Relaxed structures: PbZnS2

In PbZnS2, every Zn atom was replaced by Mg or Hg. Each began in the structure of PbZnS2, and the atoms and the lattice relaxed within its symmetry.

PbZnS2 (R3m), unstable to distortion according to a learned potential, relaxed in rev-vdW-DF2 (VASP):
{"group": "R3m", "cell": {"a": 3.921, "c": 23.649}, "sites": [["Pb", "3a", 0, 0, 0.9976], ["S", "3a", 0, 0, 0.3948], ["S", "3a", 0, 0, 0.8583], ["Zn", "3a", 0, 0, 0.4993]]}

PbMgS2 (R3m), unstable to distortion according to a learned potential, relaxed in rev-vdW-DF2 (VASP):
{"group": "R3m", "cell": {"a": 4.088, "c": 23.336}, "sites": [["Mg", "3a", 0, 0, 0.4996], ["Pb", "3a", 0, 0, 0.9969], ["S", "3a", 0, 0, 0.3915], ["S", "3a", 0, 0, 0.862]]}

PbHgS2 (R3m), unstable to distortion according to a learned potential, relaxed in rev-vdW-DF2 (VASP):
{"group": "R3m", "cell": {"a": 4.247, "c": 23.51}, "sites": [["Hg", "3a", 0, 0, 0.4996], ["Pb", "3a", 0, 0, 0.0025], ["S", "3a", 0, 0, 0.1345], ["S", "3a", 0, 0, 0.6134]]}
